Relaxed structures from a DFT study of Si on O's site in BeO (P63mc)

They can include metastable forms and reference structures, such as a clean host or a free molecule. Learned potentials proposed many of the starting structures, and made any amorphous part.

A periodic cell (Be112O111Si, charge -2), relaxed in r2SCAN:
224
Lattice="-1.3454 11.6517 -4.3705 -9.4179 6.991 4.3705 9.4179 -2.3303 8.741" pbc="T T T"
O -1.345 8.54 -2.72
O -2.798 10.745 -2.723
O 0.11 10.745 -2.722
O -4.203 13.18 -2.721
Be -1.344 10.154 -2.19
Be -2.935 12.289 -2.093
O 0.001 3.205 -0.708
O -1.348 5.466 -0.549
O -2.692 7.779 -0.54
O 0.004 7.782 -0.539
O -4.068 10.067 -0.522
O -1.345 10.109 -0.524
O 1.379 10.071 -0.521
O -5.425 12.417 -0.52
O -6.72 14.754 -0.538
Be 0.002 1.555 -0.363
O -2.816 12.357 -0.444
Be -1.316 3.881 0.005
Be -2.688 6.227 -0.005
Be 0.001 6.228 -0.006
Be -4.044 8.537 0.003
Be 1.358 8.541 0.003
Be -1.345 8.563 -0.009
Be -5.39 10.87 0.007
Be -2.705 10.862 0.04
Be 0.015 10.863 0.04
Be -6.737 13.204 0.004
Be -4.056 13.2 0.039
Be -8.063 15.535 -0.004
Si 0.002 1.556 1.584
O -1.403 4.048 1.647
O 1.406 4.047 1.648
O -5.383 6.215 1.647
O -2.716 6.268 1.645
O -6.703 8.557 1.604
O 4.046 8.562 1.646
O -8.05 10.891 1.603
O -9.419 13.205 1.643
O -8.04 15.488 1.647
O -5.373 15.528 1.646
O -4.039 3.889 1.653
O 0.001 6.269 1.652
O 2.719 6.267 1.651
O -4.041 8.553 1.652
O -1.348 8.559 1.651
O 1.355 8.556 1.656
O -5.381 10.875 1.66
O -2.695 10.857 1.685
O 0.001 10.857 1.683
O 2.69 10.88 1.657
O -6.723 13.197 1.653
O -4.054 13.21 1.682
O -1.345 13.199 1.775
Be -2.642 3.083 2.182
Be 2.644 3.08 2.183
Be -4.032 5.438 2.179
Be 4.034 5.436 2.184
Be -1.374 5.522 2.19
Be 1.376 5.521 2.192
Be -5.379 7.769 2.183
Be -2.7 7.795 2.184
Be 0.001 7.797 2.184
Be 2.706 7.795 2.187
Be -6.729 10.098 2.181
Be -4.039 10.103 2.197
Be -1.348 10.106 2.199
Be 1.345 10.107 2.195
Be 4.038 10.11 2.184
Be -8.07 12.432 2.183
Be -5.38 12.424 2.199
Be -2.66 12.445 2.172
Be -0.03 12.446 2.172
Be -6.709 14.739 2.185
Be -9.417 14.765 2.178
Be -4.035 14.752 2.194
Be -8.017 17.024 2.191
Be 1.592 0.637 2.277
Be 0.002 3.393 2.276
Be 0.001 1.554 3.658
O -7.989 7.721 3.663
O -2.682 3.104 3.846
O 2.687 3.102 3.848
O 5.383 3.109 3.837
O -6.706 5.423 3.823
O -4.024 5.437 3.831
O 4.03 5.435 3.835
O -1.355 5.483 3.847
O 1.357 5.483 3.848
O -5.361 7.761 3.823
O -2.688 7.784 3.835
O 0 7.788 3.837
O 2.69 7.78 3.837
O 5.366 7.758 3.823
O -6.738 10.093 3.834
O -4.047 10.097 3.847
O 1.344 10.101 3.843
O 4.022 10.098 3.824
O -5.39 12.421 3.848
O -8.07 12.453 3.824
O -6.715 14.757 3.836
O -4.039 14.752 3.839
O 1.473 0.706 3.926
O 4.085 0.768 3.851
O 0.002 3.253 3.926
O -1.35 10.104 3.851
O -2.706 12.42 3.864
O 0.015 12.422 3.863
Be -1.346 13.203 4.35
Be -2.683 15.521 4.348
Be 4.049 -0.78 4.376
Be 2.714 1.547 4.41
Be 5.397 1.555 4.377
Be -4.022 3.877 4.36
Be -1.35 3.904 4.406
Be 1.354 3.903 4.406
Be 4.026 3.877 4.363
Be -8.063 6.241 4.375
Be -5.372 6.21 4.364
Be -2.69 6.23 4.371
Be 0.001 6.229 4.372
Be 2.695 6.226 4.372
Be 5.375 6.215 4.365
Be -6.748 8.526 4.377
Be -4.037 8.547 4.372
Be -1.345 8.556 4.37
Be 1.346 8.554 4.369
Be 4.037 8.55 4.367
Be 6.724 8.573 4.374
Be -8.099 10.869 4.376
Be -5.399 10.866 4.386
Be -2.702 10.881 4.376
Be -0.002 10.884 4.373
Be 2.692 10.875 4.372
Be 5.407 10.861 4.378
Be -6.726 13.209 4.372
Be -4.038 13.196 4.374
Be 1.35 13.197 4.374
Be -5.373 15.535 4.369
O 5.39 1.558 6.028
O -1.361 3.893 6.048
O 1.365 3.89 6.047
O 4.036 3.871 6.019
O 6.725 3.887 6.016
O -5.338 6.191 6.021
O -2.679 6.219 6.021
O 0.002 6.215 6.024
O 2.688 6.209 6.022
O 5.353 6.169 6.015
O -6.557 8.517 6.019
O -3.981 8.547 6.019
O -1.332 8.548 6.018
O 1.336 8.544 6.018
O 3.997 8.525 6.021
O -5.379 10.878 6.029
O -2.693 10.878 6.028
O -0.016 10.876 6.025
O 2.635 10.873 6.02
O -4.038 13.205 6.025
O -1.346 13.204 6.024
O 1.347 13.202 6.025
O -2.692 15.513 5.979
O 2.712 1.558 6.053
Be 0.001 3.065 6.532
Be -4.016 5.424 6.549
Be 6.728 5.444 6.549
Be -2.668 7.771 6.549
Be 0.002 7.767 6.548
Be 2.677 7.759 6.549
Be -1.344 14.761 6.547
Be 4.041 0.78 6.567
Be 6.736 0.78 6.553
Be 2.694 3.098 6.565
Be 5.385 3.107 6.556
Be 8.071 3.114 6.55
Be -1.342 5.432 6.555
Be 1.347 5.429 6.555
Be 4.027 5.412 6.55
Be 5.329 7.704 6.562
Be -5.296 7.755 6.564
Be -4.041 10.1 6.554
Be -1.353 10.105 6.551
Be 1.319 10.103 6.554
Be 3.954 10.087 6.565
Be -2.691 12.434 6.553
Be -0.004 12.434 6.554
Be 2.696 12.428 6.552
Be -4.034 14.759 6.553
O 7.993 -1.598 8.034
O 4.049 0.775 8.216
O 6.741 0.777 8.205
O 0.003 3.113 8.212
O 2.701 3.098 8.209
O 5.387 3.107 8.207
O -4.024 5.43 8.197
O -1.345 5.44 8.199
O 1.349 5.437 8.198
O 4.035 5.422 8.198
O -2.68 7.774 8.191
O -0.001 7.774 8.191
O 2.683 7.765 8.191
O -1.351 10.11 8.196
O 1.33 10.105 8.2
O -2.692 12.434 8.207
O 0 12.434 8.207
O -1.343 14.77 8.204
Be 1.345 3.867 8.719
Be 4.038 3.875 8.742
Be -2.693 6.222 8.718
Be 0.002 6.215 8.715
Be 2.699 6.215 8.718
Be -1.351 8.557 8.717
Be 1.352 8.553 8.717
Be -2.695 10.883 8.739
Be -0.007 10.883 8.738
Be -1.346 13.224 8.747
Be 5.4 1.548 8.751
O 1.35 3.859 10.35
O -2.71 6.234 10.345
O 0.002 6.217 10.344
O -1.363 8.564 10.344
Be -1.383 5.417 10.834
Be 1.386 5.415 10.833
Be 0.003 7.816 10.834
Be 2.693 3.103 10.923

A periodic cell (Be112O111Si, atomic moments summing to 1.3 μB), relaxed in r2SCAN:
224
Lattice="-1.3454 11.6517 -4.3705 -9.4179 6.991 4.3705 9.4179 -2.3303 8.741" pbc="T T T"
O -1.346 8.547 -2.718
O -2.745 10.82 -2.709
O 0.056 10.816 -2.712
O -4.115 13.189 -2.71
Be -1.347 10.103 -2.174
Be -2.972 12.274 -2
O 0 3.192 -0.681
O -1.349 5.453 -0.541
O -2.692 7.772 -0.537
O 0.001 7.773 -0.535
O -4.053 10.08 -0.526
O -1.347 10.102 -0.519
O 1.36 10.081 -0.528
O -5.407 12.425 -0.526
O -6.725 14.756 -0.536
Be 0.016 1.546 -0.411
O -2.781 12.377 -0.419
Be -1.33 3.89 -0.021
Be -2.692 6.22 -0.004
Be 0 6.221 -0.004
Be -4.042 8.534 0.002
Be -1.346 8.543 0.002
Be 1.353 8.536 0.005
Be -5.391 10.871 0.005
Be 2.699 10.871 0.006
Be -6.741 13.206 0.001
Be -8.07 15.532 -0.006
Be -2.707 10.838 0.056
Be 0.012 10.839 0.051
Be -4.077 13.211 0.056
Si -0.001 1.556 1.557
O -5.382 6.213 1.647
O -2.705 6.24 1.649
O -6.704 8.555 1.608
O 4.041 8.554 1.648
O -8.054 10.89 1.61
O -9.421 13.207 1.645
O -1.346 13.202 1.633
O -8.061 15.511 1.648
O -4.035 3.885 1.655
O -1.369 3.965 1.661
O 1.367 3.962 1.663
O 0.001 6.239 1.655
O 2.706 6.239 1.652
O -4.038 8.547 1.651
O -1.346 8.547 1.655
O 1.352 8.549 1.655
O -5.382 10.876 1.655
O -2.694 10.856 1.684
O 0 10.858 1.68
O 2.69 10.877 1.653
O -6.729 13.203 1.651
O -4.055 13.211 1.683
O -5.383 15.532 1.652
Be -2.687 3.107 2.198
Be 2.686 3.106 2.198
Be -4.038 5.44 2.183
Be 4.039 5.438 2.184
Be -1.371 5.5 2.188
Be 1.371 5.498 2.19
Be -5.377 7.767 2.178
Be -2.697 7.782 2.186
Be 0.003 7.784 2.188
Be 2.701 7.783 2.187
Be -6.73 10.098 2.173
Be -4.046 10.095 2.199
Be -1.347 10.092 2.207
Be 1.35 10.098 2.197
Be 4.036 10.104 2.181
Be -8.074 12.433 2.179
Be -5.391 12.424 2.2
Be -2.688 12.43 2.181
Be -0.004 12.43 2.18
Be -6.721 14.746 2.186
Be -9.419 14.757 2.184
Be -4.046 14.76 2.202
Be -8.034 17.035 2.187
Be 1.637 0.608 2.355
Be -0.006 3.431 2.371
O -7.991 7.72 3.678
O 4.061 0.774 3.844
O 5.384 3.109 3.836
O -6.718 5.426 3.828
O -4.033 5.438 3.834
O 4.035 5.436 3.834
O -1.353 5.463 3.844
O 1.354 5.462 3.845
O -5.368 7.765 3.83
O -2.689 7.777 3.835
O 0.002 7.777 3.838
O 2.693 7.776 3.837
O 5.375 7.758 3.828
O -6.738 10.091 3.835
O -4.045 10.099 3.845
O -1.349 10.099 3.849
O 1.346 10.101 3.841
O 4.027 10.099 3.831
O -8.07 12.442 3.832
O -5.388 12.422 3.845
O -2.691 12.429 3.836
O 0 12.429 3.835
O -6.722 14.756 3.836
O -4.044 14.754 3.839
O 1.428 0.728 3.937
O -2.69 3.106 3.852
O 2.688 3.105 3.851
O -0.001 3.21 3.951
Be -0.005 1.555 4.289
Be -8.06 6.224 4.345
Be -6.731 8.528 4.347
Be 6.718 8.557 4.35
Be -2.69 15.523 4.346
Be 2.728 1.559 4.421
Be 5.396 1.557 4.373
Be -4.039 3.886 4.371
Be -1.372 3.917 4.423
Be 1.371 3.916 4.423
Be 4.04 3.884 4.37
Be -5.378 6.211 4.363
Be -2.696 6.228 4.372
Be 0.001 6.228 4.376
Be 2.699 6.226 4.372
Be 5.381 6.212 4.364
Be -4.034 8.548 4.367
Be -1.344 8.549 4.372
Be 4.037 8.547 4.364
Be 1.347 8.551 4.37
Be -8.089 10.878 4.352
Be -5.394 10.87 4.377
Be -2.696 10.879 4.371
Be -0.002 10.879 4.369
Be 2.689 10.875 4.371
Be -6.726 13.208 4.371
Be -4.038 13.2 4.37
Be -1.346 13.204 4.365
Be 1.349 13.2 4.369
Be -5.38 15.536 4.371
O 6.709 -0.763 5.982
O 2.708 1.557 6.049
O 5.387 1.556 6.023
O -1.362 3.894 6.049
O 1.364 3.893 6.049
O 4.041 3.878 6.019
O 6.727 3.889 6.017
O -5.364 6.204 6.023
O -2.689 6.219 6.021
O 0.001 6.216 6.024
O 2.692 6.214 6.02
O 5.369 6.192 6.017
O -6.647 8.524 6.03
O -4.011 8.549 6.017
O -1.339 8.549 6.019
O 1.341 8.546 6.017
O 4.021 8.537 6.021
O -5.385 10.873 6.027
O -2.694 10.88 6.02
O -0.009 10.881 6.017
O 2.664 10.876 6.021
O -4.036 13.201 6.019
O -1.346 13.204 6.017
O 1.347 13.201 6.018
O -2.691 15.513 5.98
Be 6.733 0.779 6.543
Be 0.001 3.099 6.54
Be 8.069 3.113 6.547
Be -2.677 7.773 6.548
Be 0 7.772 6.549
Be 2.682 7.766 6.548
Be -1.349 10.106 6.548
Be 1.326 10.103 6.549
Be -4.036 14.754 6.547
Be -1.345 14.758 6.539
Be 4.047 0.776 6.569
Be 2.704 3.106 6.57
Be 5.387 3.107 6.556
Be -4.026 5.43 6.553
Be -1.347 5.444 6.56
Be 1.349 5.443 6.561
Be 4.033 5.423 6.551
Be 6.727 5.437 6.553
Be 5.345 7.718 6.558
Be -5.314 7.761 6.559
Be -4.033 10.103 6.555
Be 3.972 10.093 6.559
Be -2.69 12.431 6.554
Be -0.003 12.432 6.553
Be 2.689 12.43 6.554
O 8.003 -1.596 8.059
O 4.046 0.775 8.214
O 6.739 0.773 8.205
O 0 3.099 8.187
O 2.701 3.101 8.208
O 5.387 3.105 8.207
O -4.035 5.433 8.2
O -1.345 5.44 8.201
O 1.348 5.439 8.201
O 4.039 5.427 8.197
O -2.687 7.773 8.19
O 0 7.774 8.194
O 2.69 7.769 8.19
O -1.349 10.109 8.195
O 1.335 10.106 8.196
O -2.689 12.434 8.205
O -0.002 12.434 8.205
O -1.344 14.769 8.202
Be 6.735 -0.79 8.72
Be 5.393 1.551 8.745
Be 1.346 3.87 8.713
Be 4.04 3.879 8.74
Be -2.697 6.222 8.719
Be 0.001 6.218 8.719
Be 2.702 6.218 8.717
Be -1.351 8.556 8.715
Be 1.352 8.553 8.716
Be -2.69 10.882 8.737
Be -0.006 10.881 8.735
Be -1.345 13.216 8.74
O 1.348 3.858 10.346
O -1.361 8.561 10.35
O 0.002 6.215 10.362
Be -1.384 5.414 10.835
Be 1.39 5.411 10.828
Be 0.001 7.816 10.836
Be 2.692 3.101 10.916

A periodic cell (Be112O111Si, charge +2), relaxed in r2SCAN:
224
Lattice="-1.3454 11.6517 -4.3705 -9.4179 6.991 4.3705 9.4179 -2.3303 8.741" pbc="T T T"
O 0.065 10.822 -2.756
O -1.342 8.565 -2.728
O -2.669 10.954 -2.727
O -4.103 13.239 -2.726
Be -1.325 10.123 -2.196
Be -2.851 12.464 -2.116
O -1.338 10.118 -0.55
O -1.347 5.436 -0.534
O -2.683 7.787 -0.547
O 0.001 7.765 -0.535
O -4.026 10.119 -0.549
O 1.355 10.095 -0.542
O -5.385 12.44 -0.535
O -2.701 12.457 -0.531
O -6.729 14.753 -0.536
O -0.006 2.961 -0.33
Be -1.446 3.941 0.049
Be -0.013 6.224 0.003
Be -2.711 6.25 -0.007
Be 1.346 8.544 0
Be -4.026 8.564 -0.016
Be -1.34 8.561 -0.009
Be -5.368 10.89 -0.008
Be -2.682 10.883 -0.001
Be 0.007 10.878 -0.014
Be 2.696 10.868 0.001
Be -6.73 13.21 0.001
Be -4.056 13.227 0.023
Be -8.069 15.521 -0.005
Be -5.402 15.544 0.009
Be -9.387 17.824 -0.039
Si 0.257 2.056 1.26
O -4.087 3.905 1.648
O -5.391 6.226 1.636
O -2.738 6.298 1.644
O -6.682 8.558 1.599
O -4.031 8.58 1.635
O -1.34 8.568 1.644
O -5.382 10.884 1.646
O -2.687 10.891 1.643
O 0.003 10.889 1.633
O 2.686 10.875 1.648
O -1.341 13.211 1.635
O -8.059 15.512 1.648
O 1.241 3.693 1.668
O -1.523 4.089 1.683
O -0.013 6.227 1.662
O 2.663 6.184 1.656
O 1.346 8.548 1.65
O 4.03 8.535 1.655
O -8.067 10.873 1.653
O -9.418 13.204 1.654
O -6.732 13.195 1.659
O -4.042 13.211 1.658
O -5.385 15.527 1.658
Be 1.594 0.652 2.139
Be 2.757 3.044 2.222
Be -2.777 3.15 2.207
Be 4.034 5.427 2.194
Be -4.056 5.462 2.181
Be 1.321 5.524 2.228
Be -1.431 5.587 2.213
Be -5.339 7.773 2.164
Be -2.699 7.825 2.182
Be -0.002 7.805 2.189
Be 2.684 7.774 2.189
Be -6.698 10.094 2.167
Be -4.03 10.118 2.18
Be -1.341 10.118 2.178
Be 1.34 10.107 2.179
Be 4.004 10.091 2.183
Be -8.075 12.446 2.182
Be -5.383 12.429 2.19
Be -2.688 12.437 2.182
Be 0.003 12.435 2.176
Be -6.725 14.747 2.19
Be -9.418 14.768 2.181
Be -4.054 14.754 2.209
Be -8.027 17.044 2.178
Be -0.34 3.485 2.483
O -7.973 7.688 3.664
O 1.358 0.794 3.779
O 4.06 0.769 3.841
O 2.688 3.109 3.84
O 5.385 3.109 3.833
O -6.702 5.413 3.815
O -4.027 5.442 3.832
O 1.341 5.442 3.835
O 4.037 5.44 3.838
O -5.345 7.762 3.812
O -2.68 7.788 3.836
O 0.005 7.777 3.839
O 2.694 7.771 3.835
O 5.391 7.773 3.835
O -6.729 10.081 3.832
O -4.036 10.105 3.834
O -1.344 10.108 3.83
O 1.344 10.102 3.83
O 4.036 10.103 3.829
O -5.391 12.42 3.842
O -2.694 12.432 3.83
O -0.001 12.431 3.823
O -6.732 14.744 3.844
O -4.046 14.751 3.845
O -2.704 3.127 3.854
O -1.358 5.474 3.863
O -8.089 12.393 3.854
O -0.046 3.19 3.961
Be -6.666 8.514 4.344
Be -8.02 10.88 4.342
Be -2.694 15.511 4.349
Be 0.001 1.569 4.359
Be 2.708 1.551 4.368
Be 5.387 1.56 4.376
Be 1.362 3.905 4.412
Be 4.048 3.889 4.374
Be -5.364 6.205 4.36
Be -2.705 6.244 4.386
Be -0.007 6.238 4.391
Be 2.705 6.226 4.374
Be 5.389 6.219 4.366
Be 4.041 8.549 4.365
Be 6.742 8.54 4.365
Be -4.013 8.554 4.369
Be -1.337 8.561 4.37
Be 1.348 8.555 4.369
Be -5.365 10.874 4.373
Be -2.687 10.881 4.365
Be -0.001 10.88 4.363
Be 2.681 10.88 4.364
Be -6.724 13.201 4.373
Be -4.039 13.197 4.372
Be -1.346 13.196 4.361
Be 1.341 13.201 4.359
Be -5.387 15.527 4.375
Be -1.415 3.937 4.476
O 6.701 -0.773 6.008
O 2.695 1.556 6.006
O 5.388 1.56 6.025
O 1.359 3.896 6.038
O 4.046 3.891 6.015
O 6.733 3.894 6.02
O -5.348 6.193 6.016
O -2.681 6.218 6.036
O 0.006 6.219 6.039
O 2.696 6.22 6.02
O 5.394 6.236 6.012
O -6.548 8.511 6.011
O -3.979 8.546 6.02
O -1.323 8.548 6.029
O 1.348 8.547 6.025
O 4.04 8.557 6.014
O -5.394 10.87 6.025
O -2.69 10.878 6.017
O -0.005 10.878 6.016
O 2.668 10.878 6.015
O -4.05 13.193 6.022
O -1.354 13.199 6.012
O 1.334 13.195 6.008
O -2.701 15.511 5.998
O -1.367 3.901 6.073
Be 4.034 0.778 6.548
Be 2.707 3.106 6.549
Be 4.052 5.445 6.542
Be 6.736 5.457 6.546
Be 0.011 7.777 6.55
Be 2.699 7.776 6.541
Be 5.385 7.784 6.547
Be -1.343 10.107 6.548
Be 1.332 10.106 6.547
Be -0.008 12.425 6.549
Be -1.343 14.736 6.535
Be 6.707 0.781 6.559
Be 0.002 3.107 6.552
Be 5.387 3.117 6.553
Be 8.068 3.134 6.556
Be -4.022 5.422 6.559
Be 1.359 5.444 6.555
Be -1.347 5.451 6.574
Be -5.27 7.735 6.565
Be -2.661 7.774 6.554
Be -4.017 10.096 6.555
Be 3.988 10.105 6.554
Be -2.694 12.424 6.553
Be 2.664 12.428 6.553
Be -4.051 14.733 6.555
O 8.065 -1.572 8.146
O 4.032 0.777 8.196
O 6.722 0.783 8.213
O -0.002 3.1 8.192
O 2.703 3.104 8.188
O 5.384 3.116 8.203
O -4.031 5.427 8.208
O -1.338 5.442 8.235
O 1.35 5.441 8.219
O 4.051 5.446 8.186
O -2.684 7.771 8.209
O 0.007 7.76 8.245
O 2.703 7.781 8.193
O -1.346 10.099 8.205
O 1.344 10.099 8.206
O -2.689 12.431 8.203
O -0.001 12.426 8.203
O -1.337 14.762 8.189
Be 6.704 -0.765 8.735
Be 5.348 1.568 8.74
Be 1.353 3.852 8.7
Be 4.038 3.892 8.726
Be -2.708 6.221 8.727
Be 0.008 6.195 8.675
Be 2.724 6.229 8.7
Be -1.366 8.563 8.711
Be 1.376 8.562 8.704
Be -2.69 10.884 8.738
Be -0.002 10.88 8.736
Be -1.342 13.203 8.734
O 1.356 3.841 10.335
O -1.348 8.547 10.397
O 0.004 6.209 10.5
Be -0.002 7.818 10.649
Be 1.512 5.34 10.796
Be -1.474 5.364 10.846
Be 2.708 3.077 10.907
Be 0.046 6.08 12.185

A periodic cell (Be112O111Si, charge +4), relaxed in r2SCAN:
224
Lattice="-1.3454 11.6517 -4.3705 -9.4179 6.991 4.3705 9.4179 -2.3303 8.741" pbc="T T T"
O -1.344 8.546 -2.724
O -2.69 10.878 -2.73
O 0.004 10.865 -2.72
O -4.044 13.212 -2.693
Be -1.343 10.073 -2.163
Be -2.892 12.303 -2.083
O -1.338 5.428 -0.529
O -2.687 7.763 -0.537
O 0.002 7.762 -0.538
O -4.023 10.098 -0.542
O -1.342 10.094 -0.534
O 1.344 10.094 -0.539
O -5.38 12.429 -0.534
O -2.69 12.427 -0.546
O -6.719 14.769 -0.547
O -0.052 3.003 -0.399
Be -2.697 6.232 0.003
Be 0.007 6.231 0.006
Be -4.027 8.541 0.001
Be -1.341 8.536 0.005
Be 1.344 8.538 0.003
Be -2.68 10.849 0.023
Be -5.352 10.874 0.002
Be -0.001 10.851 0.017
Be 2.671 10.872 0.001
Be -6.715 13.232 -0.001
Be -4.05 13.213 0.022
Be -1.345 13.199 -0.003
Be -8.065 15.524 -0.007
Be -9.392 17.773 0.011
Be -1.381 3.972 0.081
Si 0.094 1.499 0.429
O -4.019 3.882 1.631
O 1.34 3.888 1.646
O -5.382 6.215 1.646
O 2.69 6.221 1.644
O -4.038 8.544 1.648
O 4.046 8.554 1.641
O -8.022 10.907 1.584
O -5.378 10.868 1.645
O -2.687 10.871 1.649
O 0.004 10.871 1.647
O 2.704 10.877 1.65
O -9.421 13.195 1.645
O -6.725 13.212 1.645
O -4.037 13.199 1.645
O -1.345 13.201 1.629
O -8.071 15.529 1.645
O -5.385 15.537 1.646
O -1.353 3.897 1.683
O -2.69 6.221 1.652
O 0 6.216 1.658
O -6.757 8.545 1.656
O -1.343 8.543 1.652
O 1.346 8.546 1.651
Be -2.711 3.123 2.232
Be 2.71 3.121 2.205
Be -4.035 5.449 2.184
Be 4.036 5.439 2.179
Be -1.359 5.5 2.214
Be 1.361 5.487 2.194
Be -5.371 7.764 2.173
Be -2.69 7.781 2.185
Be 0.001 7.781 2.188
Be 2.689 7.775 2.178
Be -6.709 10.101 2.174
Be -4.031 10.097 2.184
Be -1.343 10.095 2.188
Be 1.345 10.095 2.183
Be 4.019 10.081 2.19
Be -5.383 12.424 2.18
Be -2.689 12.422 2.182
Be -0.003 12.42 2.181
Be -8.065 12.453 2.173
Be -4.057 14.742 2.168
Be -9.416 14.759 2.183
Be -6.727 14.755 2.183
Be -8.044 17.053 2.192
Be 1.524 0.671 2.27
Be 0.006 3.349 2.292
O 1.342 0.776 3.821
O 4.026 0.776 3.825
O -0.001 3.111 3.832
O 2.687 3.11 3.836
O 5.378 3.121 3.826
O -6.723 5.437 3.828
O -4.032 5.441 3.833
O 1.342 5.445 3.842
O 4.037 5.446 3.829
O -5.379 7.766 3.827
O -2.686 7.769 3.841
O 0.006 7.767 3.849
O 2.697 7.774 3.831
O 5.393 7.787 3.82
O -6.741 10.094 3.832
O -4.037 10.098 3.832
O -1.343 10.096 3.836
O 1.353 10.098 3.832
O 4.053 10.102 3.835
O -8.085 12.414 3.824
O -5.391 12.421 3.829
O -2.689 12.427 3.828
O 0.009 12.423 3.827
O -4.055 14.735 3.81
O -6.732 14.755 3.832
O -2.691 3.112 3.85
O -1.342 5.444 3.856
O -8.081 7.773 3.886
Be 5.334 1.59 4.337
Be -2.693 15.373 4.291
Be 2.696 1.565 4.382
Be -4.044 3.894 4.374
Be -1.364 3.893 4.392
Be 1.368 3.896 4.384
Be 4.036 3.9 4.365
Be -5.372 6.21 4.365
Be -2.698 6.223 4.367
Be 0.003 6.225 4.371
Be 2.701 6.221 4.362
Be 5.381 6.208 4.36
Be 4.033 8.536 4.365
Be 6.721 8.477 4.362
Be -6.635 8.57 4.38
Be -4.022 8.552 4.357
Be -1.342 8.553 4.357
Be 1.353 8.551 4.359
Be -8.018 10.919 4.366
Be -5.365 10.884 4.364
Be -2.688 10.875 4.362
Be 0.001 10.874 4.361
Be 2.676 10.878 4.364
Be 5.292 10.868 4.447
Be -6.721 13.21 4.364
Be -4.045 13.177 4.362
Be -1.333 13.173 4.364
Be 1.343 13.202 4.365
Be -5.396 15.523 4.359
O 2.683 1.555 6.015
O 5.348 1.575 5.995
O -1.345 3.887 6.037
O 1.35 3.882 6.014
O 4.036 3.892 6.017
O 6.734 3.877 6.02
O -5.381 6.213 6.016
O -2.688 6.212 6.039
O 2.693 6.215 6.013
O 5.384 6.211 6.012
O -6.721 8.546 6.019
O -4.036 8.548 6.009
O -1.339 8.548 6.035
O 1.347 8.546 6.033
O 4.045 8.549 6.013
O -5.39 10.874 6.011
O -2.694 10.879 6.014
O 0.001 10.88 6.013
O 2.693 10.881 6.008
O -4.043 13.201 6.013
O -1.338 13.207 6.016
O 1.35 13.213 6.013
O -2.691 15.478 5.952
O -0.006 6.222 6.078
Be 4.008 0.776 6.547
Be 6.622 0.841 6.463
Be 0.015 3.089 6.536
Be 5.372 3.135 6.548
Be -4.048 5.425 6.539
Be -1.363 5.425 6.499
Be 1.376 5.423 6.526
Be -2.7 7.782 6.515
Be 0.005 7.798 6.487
Be 2.706 7.761 6.532
Be -4.036 10.112 6.542
Be -1.348 10.124 6.531
Be 1.341 10.122 6.53
Be -2.692 12.43 6.543
Be 0.004 12.431 6.546
Be 2.688 12.434 6.548
Be -4.052 14.741 6.539
Be -1.338 14.742 6.543
Be 2.699 3.106 6.555
Be 8.079 3.134 6.564
Be 4.04 5.436 6.551
Be 6.731 5.438 6.555
Be 5.359 7.731 6.56
Be -5.346 7.758 6.553
Be 3.983 10.087 6.576
Be 8.329 -0.142 7.318
O 6.826 0.724 8.138
O 4.055 0.777 8.195
O 0.019 3.084 8.182
O 2.697 3.106 8.206
O 5.394 3.098 8.2
O -4.048 5.438 8.197
O 1.358 5.431 8.198
O 4.042 5.437 8.206
O -2.716 7.786 8.183
O 2.72 7.763 8.183
O -1.35 10.113 8.195
O 1.357 10.129 8.179
O -2.691 12.437 8.2
O 0.002 12.434 8.201
O -1.346 14.77 8.202
O 8.139 -1.453 8.338
O -1.354 5.426 8.321
O 0.009 7.786 8.325
Be 0.045 6.191 8.511
Be 5.339 1.582 8.743
Be 1.359 3.86 8.73
Be 4.038 3.887 8.738
Be 2.719 6.214 8.732
Be -2.786 6.266 8.655
Be -1.435 8.607 8.652
Be 1.484 8.63 8.662
Be -2.701 10.896 8.733
Be 0.003 10.893 8.731
Be -1.346 13.187 8.738
Be -1.384 5.341 10.109
Be 0.066 7.852 10.106
O 1.331 3.91 10.395
O -2.667 6.241 10.377
O -0.076 6.26 10.443
O -1.353 8.514 10.379
Be 2.701 3.104 10.915
Be 1.352 5.433 10.906
